Relaxed structures: Cu2HgSiSe4

Biaxial strain was applied to Cu2HgSiSe4 in the (001) plane. Positive strain is tensile. The atoms and the rest of the lattice relaxed, so that the only stress is the imposed one.

Cu2HgSiSe4 (I-4), -0.8% biaxial strain in the (001) plane, relaxed in PBE (Quantum ESPRESSO) (doubtful):
{"group": "I-4", "cell": {"a": 5.666, "c": 11.585}, "sites": [["Cu", "2a", 0, 0, 0], ["Cu", "2c", 0, 0.5, 0.25], ["Hg", "2d", 0, 0.5, 0.75], ["Se", "8g", 0.2204, 0.7383, 0.3865], ["Si", "2b", 0, 0, 0.5]]}

Cu2HgSiSe4 (I-4), -1.6% biaxial strain in the (001) plane, relaxed in PBE (Quantum ESPRESSO) (doubtful):
{"group": "I-4", "cell": {"a": 5.62, "c": 11.696}, "sites": [["Cu", "2a", 0, 0, 0], ["Cu", "2c", 0, 0.5, 0.25], ["Hg", "2d", 0, 0.5, 0.75], ["Se", "8g", 0.2208, 0.7377, 0.3866], ["Si", "2b", 0, 0, 0.5]]}

Cu2HgSiSe4 (I-4), -2.4% biaxial strain in the (001) plane, relaxed in PBE (Quantum ESPRESSO) (doubtful):
{"group": "I-4", "cell": {"a": 5.574, "c": 11.807}, "sites": [["Cu", "2a", 0, 0, 0], ["Cu", "2c", 0, 0.5, 0.25], ["Hg", "2d", 0, 0.5, 0.75], ["Se", "8g", 0.2212, 0.7372, 0.3867], ["Si", "2b", 0, 0, 0.5]]}

Cu2HgSiSe4 (I-4), -2.4% biaxial strain in the (001) plane, other dimensions held, relaxed in PBE (Quantum ESPRESSO) (doubtful):
{"group": "I-4", "cell": {"a": 5.574, "c": 11.464}, "sites": [["Cu", "2a", 0, 0, 0], ["Cu", "2c", 0, 0.5, 0.25], ["Hg", "2d", 0, 0.5, 0.75], ["Se", "8g", 0.2213, 0.7368, 0.3863], ["Si", "2b", 0, 0, 0.5]]}
